Relaxed structures: CaPt3B

In CaPt3B, every Pt atom was replaced by Cu, Ag or Au. Each began in the structure of CaPt3B, and the atoms and the lattice relaxed within its symmetry.

CaPt3B (P-6m2), relaxed in r2SCAN+SOC (our DFT code):
{"group": "P-6m2", "cell": {"a": 5.448, "c": 3.001}, "sites": [["B", "1a", 0, 0, 0], ["Ca", "1e", "2/3", "1/3", 0], ["Pt", "3k", 0.1695, 0.339, 0.5]]}

CaPt3B (P-6m2), relaxed in vdW-DF-C09 (SIESTA):
{"group": "P-6m2", "cell": {"a": 5.446, "c": 2.983}, "sites": [["B", "1a", 0, 0, 0], ["Ca", "1e", "2/3", "1/3", 0], ["Pt", "3k", 0.1702, 0.3404, 0.5]]}

CaCu3B (P-6m2), relaxed in PBEsol (our DFT code):
{"group": "P-6m2", "cell": {"a": 5.038, "c": 3.153}, "sites": [["B", "1a", 0, 0, 0], ["Ca", "1e", "2/3", "1/3", 0], ["Cu", "3k", 0.1662, 0.3325, 0.5]]}

CaCu3B (P-6m2), relaxed in r2SCAN+SOC (our DFT code):
{"group": "P-6m2", "cell": {"a": 5.05, "c": 3.22}, "sites": [["B", "1a", 0, 0, 0], ["Ca", "1e", "2/3", "1/3", 0], ["Cu", "3k", 0.1654, 0.3308, 0.5]]}

CaCu3B (P-6m2), relaxed in vdW-DF-C09 (SIESTA):
{"group": "P-6m2", "cell": {"a": 5.052, "c": 3.127}, "sites": [["B", "1a", 0, 0, 0], ["Ca", "1e", "2/3", "1/3", 0], ["Cu", "3k", 0.168, 0.3361, 0.5]]}

CaAg3B (P-6m2), unstable to distortion according to a learned potential, relaxed in PBEsol (our DFT code):
{"group": "P-6m2", "cell": {"a": 5.536, "c": 3.351}, "sites": [["Ag", "3k", 0.1675, 0.3349, 0.5], ["B", "1a", 0, 0, 0], ["Ca", "1e", "2/3", "1/3", 0]]}

CaAg3B (P-6m2), unstable to distortion according to a learned potential, relaxed in r2SCAN+SOC (our DFT code):
{"group": "P-6m2", "cell": {"a": 5.565, "c": 3.439}, "sites": [["Ag", "3k", 0.1673, 0.3346, 0.5], ["B", "1a", 0, 0, 0], ["Ca", "1e", "2/3", "1/3", 0]]}

CaAg3B (P-6m2), unstable to distortion according to a learned potential, relaxed in vdW-DF-C09 (SIESTA):
{"group": "P-6m2", "cell": {"a": 5.549, "c": 3.347}, "sites": [["Ag", "3k", 0.1686, 0.3371, 0.5], ["B", "1a", 0, 0, 0], ["Ca", "1e", "2/3", "1/3", 0]]}

CaAu3B (P-6m2), unstable to distortion according to a learned potential, relaxed in PBEsol (our DFT code):
{"group": "P-6m2", "cell": {"a": 5.564, "c": 3.244}, "sites": [["Au", "3k", 0.1687, 0.3375, 0.5], ["B", "1a", 0, 0, 0], ["Ca", "1e", "2/3", "1/3", 0]]}

CaAu3B (P-6m2), unstable to distortion according to a learned potential, relaxed in r2SCAN+SOC (our DFT code):
{"group": "P-6m2", "cell": {"a": 5.568, "c": 3.3}, "sites": [["Au", "3k", 0.1685, 0.337, 0.5], ["B", "1a", 0, 0, 0], ["Ca", "1e", "2/3", "1/3", 0]]}

CaAu3B (P-6m2), unstable to distortion according to a learned potential, relaxed in vdW-DF-C09 (SIESTA):
{"group": "P-6m2", "cell": {"a": 5.603, "c": 3.211}, "sites": [["Au", "3k", 0.1697, 0.3393, 0.5], ["B", "1a", 0, 0, 0], ["Ca", "1e", "2/3", "1/3", 0]]}

CaAg3B (P-6m2), held on the lattice of CaPt3B, relaxed in r2SCAN (our DFT code):
{"group": "P-6m2", "cell": {"a": 5.455, "c": 3.003}, "sites": [["Ag", "3k", 0.171, 0.3421, 0.5], ["B", "1a", 0, 0, 0], ["Ca", "1e", "2/3", "1/3", 0]]}

CaAg3B (P-6m2), held on the lattice of CaPt3B, relaxed in PBEsol (our DFT code):
{"group": "P-6m2", "cell": {"a": 5.432, "c": 2.974}, "sites": [["Ag", "3k", 0.1709, 0.3418, 0.5], ["B", "1a", 0, 0, 0], ["Ca", "1e", "2/3", "1/3", 0]]}

CaAg3B (P-6m2), held on the lattice of CaPt3B, relaxed in r2SCAN+SOC (our DFT code):
{"group": "P-6m2", "cell": {"a": 5.448, "c": 3.002}, "sites": [["Ag", "3k", 0.171, 0.342, 0.5], ["B", "1a", 0, 0, 0], ["Ca", "1e", "2/3", "1/3", 0]]}

CaAg3B (P-6m2), held on the lattice of CaPt3B, relaxed in vdW-DF-C09 (SIESTA):
{"group": "P-6m2", "cell": {"a": 5.446, "c": 2.983}, "sites": [["Ag", "3k", 0.1716, 0.3433, 0.5], ["B", "1a", 0, 0, 0], ["Ca", "1e", "2/3", "1/3", 0]]}
